Relaxed structures from a DFT study of H on As's site in GaAs (F-43m); H relaxed off the site, like an interstitial beside a vacancy

They can include metastable forms, forms that only their symmetry keeps from distorting, and reference structures, such as a clean host or a free molecule. Many lattices were held, and may come from another functional.

A supercell with the defect (31 As, 32 Ga and 1 H atoms, charge -2), relaxed in r2SCAN:
64
Lattice="0 11.3437 0 -11.3437 0 0 0 0 11.3437" pbc="T T T"
Ga -0.099 5.64 0.039
Ga -2.876 8.509 0.011
Ga -5.733 0.05 0.058
Ga -2.794 2.919 0.059
Ga -8.642 2.992 0.142
Ga -8.533 8.543 0.059
H -10.863 0.996 1.003
As -4.228 1.425 1.432
As -7.009 4.325 1.419
As -9.928 7.056 1.424
As -1.252 4.097 1.52
As -4.256 7.109 1.45
As -1.477 9.887 1.458
As -7.192 10.027 1.502
Ga -9.844 2.072 2.079
Ga -2.764 5.588 2.75
Ga -5.647 2.841 2.849
Ga -11.324 8.49 2.842
Ga -5.71 8.554 2.847
Ga -2.795 0.051 2.927
Ga -8.481 5.65 2.878
Ga -8.642 0.135 3
As -9.903 4.039 4.047
As -1.252 1.512 4.106
As -1.407 7.04 4.228
As -7.009 1.411 4.333
As -4.21 4.249 4.256
As -7.085 7.107 4.282
As -9.96 9.901 4.328
As -4.245 9.917 4.273
Ga -11.301 5.529 5.537
Ga -0.099 0.031 5.648
Ga -2.765 2.742 5.596
Ga -8.481 2.87 5.657
Ga -5.65 5.661 5.669
Ga -8.522 8.501 5.707
Ga -2.818 8.475 5.665
Ga -5.632 11.329 5.73
As -1.407 4.221 7.047
As -9.956 7.036 7.044
As -9.928 1.416 7.064
As -4.256 1.442 7.117
As -7.085 4.274 7.115
As -4.258 7.093 7.101
As -7.114 9.944 7.132
As -1.445 9.919 7.109
Ga -2.877 0.003 8.517
Ga -11.324 2.834 8.497
Ga -8.522 5.7 8.508
Ga -2.818 5.658 8.483
Ga -5.685 8.522 8.53
Ga -0.016 8.488 8.496
Ga -8.533 0.051 8.551
Ga -5.71 2.839 8.562
As -1.477 1.45 9.894
As -9.96 4.32 9.908
As -4.245 4.266 9.925
As -1.444 7.101 9.927
As -9.959 9.942 9.95
As -7.192 1.493 10.034
As -7.114 7.125 9.952
As -4.305 9.959 9.967
Ga -5.632 5.722 11.337
Ga -0.186 11.292 11.3

A supercell with the defect (107 As, 108 Ga and 1 H atoms, charge -2), relaxed in r2SCAN:
216
Lattice="0 17.0155 0 -17.0155 0 0 0 0 17.0155" pbc="T T T"
Ga -11.414 0.036 0.036
Ga -5.651 0.013 0.013
Ga -8.504 2.838 0.004
Ga -2.788 2.912 0.046
Ga -0.085 5.627 0.027
Ga -14.188 8.487 0.011
Ga -0.001 11.337 0.002
Ga -11.356 11.363 0.009
Ga -2.864 14.148 0.002
Ga -14.196 14.231 0.049
Ga -8.529 14.2 0.01
Ga -14.328 2.976 0.15
H -16.62 1.031 1.031
As -9.926 1.423 1.423
As -4.217 1.414 1.414
As -12.682 4.32 1.407
As -7.077 4.25 1.416
As -15.588 7.045 1.407
As -9.891 7.119 1.421
As -4.224 7.056 1.415
As -12.763 9.923 1.417
As -7.083 9.93 1.425
As -1.411 9.909 1.417
As -4.27 12.738 1.423
As -15.603 12.759 1.425
As -9.954 12.792 1.433
As -1.492 15.545 1.445
As -7.085 15.601 1.418
As -1.222 4.065 1.5
As -12.867 15.706 1.495
Ga -15.574 2.089 2.088
Ga -2.735 5.552 2.727
Ga -8.504 0.004 2.838
Ga -11.339 2.846 2.846
Ga -5.639 2.826 2.825
Ga -8.491 5.671 2.834
Ga -16.993 8.469 2.818
Ga -11.334 8.514 2.837
Ga -5.646 8.485 2.821
Ga -14.18 11.341 2.839
Ga -2.825 11.331 2.834
Ga -8.515 11.358 2.835
Ga -17.01 14.185 2.846
Ga -11.398 14.236 2.837
Ga -5.668 14.182 2.841
Ga -2.788 0.046 2.912
Ga -14.146 5.644 2.864
Ga -14.328 0.151 2.976
As -15.563 4.037 4.037
As -1.222 1.499 4.065
As -4.198 4.227 4.227
As -1.395 7.022 4.204
As -15.596 9.912 4.248
As -4.233 9.898 4.249
As -12.682 1.406 4.321
As -7.077 1.416 4.251
As -9.909 4.26 4.26
As -12.743 7.102 4.259
As -7.065 7.079 4.252
As -9.915 9.928 4.258
As -12.764 12.763 4.259
As -7.079 12.751 4.257
As -1.42 12.756 4.258
As -15.619 15.57 4.317
As -9.914 15.59 4.259
As -4.254 15.596 4.255
Ga -16.961 5.515 5.514
Ga -0.085 0.027 5.627
Ga -2.735 2.727 5.551
Ga -14.146 2.864 5.643
Ga -5.626 5.639 5.639
Ga -2.797 8.454 5.636
Ga -8.491 2.834 5.671
Ga -11.334 5.676 5.676
Ga -14.175 8.497 5.671
Ga -8.49 8.499 5.665
Ga -17.011 11.334 5.665
Ga -11.343 11.343 5.671
Ga -5.655 11.323 5.664
Ga -14.188 14.164 5.689
Ga -8.501 14.168 5.672
Ga -2.838 14.182 5.676
Ga -11.291 17.011 5.708
Ga -5.666 17.006 5.676
As -15.588 1.406 7.045
As -1.395 4.203 7.023
As -15.601 7.011 7.012
As -9.891 1.421 7.119
As -4.224 1.415 7.056
As -12.743 4.259 7.102
As -7.065 4.252 7.079
As -9.911 7.092 7.092
As -4.233 7.07 7.071
As -12.763 9.925 7.095
As -7.08 9.918 7.088
As -1.41 9.897 7.07
As -15.6 12.743 7.105
As -4.25 12.746 7.088
As -9.927 12.759 7.097
As -12.754 15.593 7.094
As -7.092 15.59 7.097
As -1.424 15.592 7.101
Ga -14.188 0.012 8.487
Ga -16.993 2.818 8.469
Ga -11.334 2.837 8.514
Ga -5.646 2.822 8.484
Ga -2.797 5.637 8.453
Ga -14.175 5.671 8.497
Ga -8.49 5.665 8.499
Ga -16.999 8.456 8.456
Ga -11.339 8.507 8.507
Ga -5.654 8.492 8.492
Ga -14.181 11.34 8.518
Ga -8.504 11.339 8.507
Ga -2.826 11.323 8.493
Ga -11.348 14.183 8.517
Ga -5.669 14.17 8.506
Ga -0.004 14.178 8.507
Ga -8.494 17.013 8.529
Ga -2.844 17.009 8.502
As -12.763 1.417 9.923
As -7.083 1.425 9.93
As -1.411 1.417 9.909
As -15.596 4.248 9.912
As -4.233 4.248 9.898
As -9.915 4.258 9.929
As -12.763 7.095 9.926
As -7.08 7.088 9.919
As -1.41 7.069 9.897
As -15.604 9.904 9.904
As -9.926 9.93 9.93
As -4.25 9.917 9.917
As -1.42 12.749 9.92
As -12.768 12.769 9.941
As -7.094 12.761 9.93
As -15.595 15.6 9.92
As -9.933 15.603 9.942
As -4.262 15.593 9.931
Ga -0.001 0.003 11.337
Ga -14.18 2.84 11.34
Ga -2.825 2.835 11.331
Ga -17.011 5.665 11.333
Ga -11.343 5.672 11.342
Ga -5.655 5.664 11.323
Ga -14.181 8.519 11.339
Ga -8.504 8.507 11.339
Ga -2.826 8.494 11.322
Ga -5.671 11.339 11.339
Ga -0.001 11.335 11.335
Ga -2.838 14.171 11.338
Ga -5.685 17.013 11.343
Ga -11.356 0.009 11.363
Ga -8.515 2.835 11.357
Ga -11.347 11.352 11.351
Ga -14.186 14.198 11.36
Ga -8.515 14.183 11.352
As -4.27 1.423 12.738
As -15.6 7.105 12.744
As -4.25 7.088 12.747
As -1.42 9.919 12.75
As -15.603 1.424 12.759
As -9.954 1.433 12.792
As -12.764 4.259 12.763
As -7.079 4.256 12.751
As -1.42 4.257 12.757
As -9.927 7.097 12.76
As -12.768 9.941 12.769
As -7.094 9.93 12.761
As -15.607 12.77 12.77
As -9.938 12.774 12.774
As -4.262 12.762 12.762
As -12.785 15.624 12.797
As -7.108 15.604 12.774
As -1.423 15.595 12.753
Ga -2.864 0.002 14.147
Ga -14.196 0.049 14.231
Ga -8.529 0.01 14.2
Ga -17.01 2.847 14.185
Ga -11.398 2.837 14.235
Ga -5.668 2.841 14.182
Ga -14.188 5.689 14.164
Ga -8.501 5.673 14.168
Ga -2.838 5.676 14.182
Ga -11.348 8.517 14.183
Ga -5.669 8.506 14.17
Ga -0.004 8.507 14.178
Ga -2.838 11.339 14.171
Ga -14.186 11.361 14.198
Ga -8.515 11.352 14.182
Ga -11.358 14.199 14.199
Ga -5.683 14.184 14.184
Ga -0.006 14.2 14.2
As -1.492 1.445 15.545
As -7.085 1.418 15.601
As -15.619 4.317 15.57
As -9.914 4.258 15.59
As -4.254 4.254 15.596
As -12.754 7.093 15.594
As -7.092 7.097 15.591
As -1.424 7.101 15.592
As -15.595 9.92 15.6
As -9.933 9.942 15.603
As -4.262 9.93 15.593
As -12.785 12.797 15.625
As -7.108 12.773 15.605
As -1.423 12.753 15.595
As -15.631 15.645 15.646
As -9.966 15.629 15.629
As -4.259 15.593 15.593
As -12.867 1.495 15.706
Ga -11.291 5.709 17.011
Ga -5.666 5.677 17.006
Ga -8.494 8.529 17.012
Ga -2.844 8.503 17.008
Ga -5.685 11.344 17.013
Ga -0.207 16.98 16.98

A supercell with the defect (31 As, 32 Ga and 1 H atoms, charge -2), relaxed in HSE06 with r2SCAN's correction to the forces for the k-mesh:
64
Lattice="0 11.3332 0 -11.3332 0 0 0 0 11.3332" pbc="T T T"
Ga -5.724 0.043 0.043
Ga -2.779 2.902 0.043
Ga -0.089 5.628 0.02
Ga -8.517 8.528 0.039
Ga -8.638 2.986 0.137
H -10.748 0.938 0.937
As -4.215 1.415 1.415
As -6.993 4.313 1.403
As -9.909 7.044 1.405
As -4.243 7.095 1.431
As -1.465 9.871 1.433
As -1.236 4.084 1.5
As -7.185 10.016 1.485
Ga -9.84 2.112 2.113
Ga -2.752 5.573 2.731
Ga -5.632 2.831 2.831
Ga -11.309 8.474 2.82
Ga -5.698 8.543 2.824
Ga -2.779 0.042 2.903
Ga -8.46 5.644 2.857
Ga -8.638 0.137 2.987
As -9.873 4.042 4.041
As -1.236 1.5 4.083
As -4.195 4.236 4.235
As -1.398 7.026 4.206
As -4.23 9.903 4.248
As -6.993 1.404 4.313
As -7.064 7.096 4.261
As -9.944 9.881 4.308
Ga -11.287 5.518 5.519
Ga -0.089 0.02 5.629
Ga -2.752 2.73 5.573
Ga -8.46 2.857 5.645
Ga -5.634 5.647 5.647
Ga -2.809 8.459 5.641
Ga -8.503 8.484 5.685
Ga -5.617 11.31 5.707
As -9.909 1.405 7.043
As -1.398 4.206 7.025
As -9.936 7.016 7.015
As -4.243 1.432 7.094
As -7.064 4.262 7.095
As -4.244 7.079 7.078
As -7.096 9.928 7.108
As -1.436 9.9 7.085
Ga -8.517 0.038 8.528
Ga -11.309 2.819 8.475
Ga -5.698 2.824 8.543
Ga -2.809 5.64 8.459
Ga -8.503 5.684 8.485
Ga -5.671 8.505 8.506
Ga -0.007 8.461 8.462
Ga -2.866 11.326 8.494
As -1.465 1.434 9.87
As -4.23 4.249 9.902
As -9.944 4.308 9.88
As -7.096 7.109 9.927
As -1.436 7.085 9.899
As -9.942 9.907 9.906
As -4.295 9.943 9.942
As -7.185 1.486 10.016
Ga -5.617 5.706 11.311
Ga -2.866 8.493 11.327
Ga -0.159 11.263 11.263

A supercell with the defect (31 As, 32 Ga and 1 H atoms, charge -2), relaxed in PBEsol with r2SCAN's correction to the forces for the k-mesh:
64
Lattice="0 11.3667 0 -11.3667 0 0 0 0 11.3667" pbc="T T T"
Ga -5.765 0.027 0.025
Ga -2.755 2.826 0.038
Ga -5.637 5.672 0.021
Ga -8.518 8.546 0.009
Ga -2.818 8.549 0.013
H -10.133 0.959 0.41
Ga -8.927 2.74 0.388
As -4.245 1.411 1.419
As -7.089 4.248 1.374
As -9.918 7.07 1.404
As -4.219 7.11 1.43
As -1.347 9.984 1.375
As -1.178 4.068 1.475
As -7.286 10.106 1.489
Ga -10.604 2.434 2.572
Ga -2.751 0.041 2.842
Ga -5.681 2.859 2.825
Ga -2.738 5.575 2.79
Ga -8.435 5.678 2.835
Ga -11.332 8.52 2.812
Ga -5.725 8.597 2.806
Ga -8.923 0.306 2.859
As -1.248 1.492 4.138
As -7.131 1.435 4.236
As -9.859 4.21 4.201
As -4.217 4.238 4.249
As -1.399 7.079 4.215
As -4.237 9.97 4.216
As -7.06 7.131 4.27
As -9.949 9.924 4.288
Ga -2.786 2.768 5.626
Ga -11.343 5.604 5.596
Ga -2.847 8.5 5.638
Ga -5.696 11.361 5.645
Ga -8.47 2.875 5.719
Ga -5.648 5.663 5.677
Ga -8.514 8.514 5.697
Ga -0.046 11.351 5.663
As -9.935 7.024 7.041
As -9.935 1.402 7.08
As -4.293 1.423 7.091
As -1.41 4.234 7.062
As -4.246 7.096 7.105
As -1.454 9.916 7.094
As -7.094 9.956 7.111
As -7.049 4.266 7.157
Ga -0.013 8.429 8.444
Ga -11.349 2.837 8.509
Ga -2.829 5.644 8.515
Ga -5.682 8.517 8.535
Ga -2.891 11.342 8.509
Ga -8.511 0.022 8.559
Ga -5.73 2.784 8.627
Ga -8.528 5.663 8.551
As -9.944 9.83 9.83
As -1.432 1.388 9.892
As -1.432 7.085 9.947
As -9.925 4.224 9.952
As -4.22 4.223 9.971
As -7.085 7.095 9.97
As -4.301 9.956 9.983
As -7.265 1.491 10.106
Ga -11.288 11.323 11.228
Ga -0.001 5.631 11.346

A supercell with the defect (31 As, 32 Ga and 1 H atoms, charge -2), relaxed in PBEsol with r2SCAN's correction to the forces for the k-mesh:
64
Lattice="0 11.3667 0 -11.3667 0 0 0 0 11.3667" pbc="T T T"
Ga -5.774 0.033 0.033
Ga -2.75 2.842 0.047
Ga -5.657 5.67 0.005
Ga -8.523 8.554 0.018
Ga -8.915 2.853 0.33
H -10.179 0.681 0.68
As -4.244 1.416 1.415
As -7.096 4.258 1.406
As -9.929 7.071 1.402
As -4.254 7.106 1.433
As -1.398 9.934 1.387
As -1.197 4.088 1.495
As -7.287 10.112 1.495
Ga -10.492 2.464 2.465
Ga -2.75 0.046 2.843
Ga -5.68 2.841 2.842
Ga -2.755 5.59 2.771
Ga -11.343 8.507 2.823
Ga -5.732 8.617 2.797
Ga -8.915 0.33 2.854
Ga -8.451 5.702 2.86
As -1.197 1.496 4.088
As -9.854 4.195 4.194
As -4.215 4.242 4.241
As -1.407 7.065 4.223
As -4.228 9.971 4.22
As -7.096 1.407 4.257
As -7.052 7.146 4.27
As -9.946 9.923 4.274
Ga -2.755 2.771 5.591
Ga -11.342 5.589 5.589
Ga -2.839 8.505 5.64
Ga -0.037 11.353 5.644
Ga -5.657 0.004 5.67
Ga -8.451 2.859 5.703
Ga -5.644 5.669 5.67
Ga -8.517 8.527 5.688
As -9.937 7.026 7.026
As -9.929 1.403 7.07
As -4.254 1.433 7.105
As -1.407 4.223 7.065
As -7.052 4.271 7.145
As -4.247 7.102 7.101
As -1.448 9.931 7.09
As -7.092 9.967 7.109
Ga -0.019 8.428 8.429
Ga -11.343 2.823 8.508
Ga -2.839 5.64 8.505
Ga -8.517 5.687 8.528
Ga -5.684 8.528 8.529
Ga -2.86 11.36 8.531
Ga -8.523 0.018 8.555
Ga -5.732 2.796 8.618
As -9.95 9.821 9.82
As -1.398 1.388 9.933
As -9.946 4.275 9.923
As -1.448 7.09 9.931
As -4.228 4.22 9.97
As -7.092 7.109 9.966
As -4.309 9.975 9.974
As -7.287 1.496 10.111
Ga -11.316 11.252 11.252
Ga -0.037 5.644 11.353
Ga -2.86 8.53 11.361
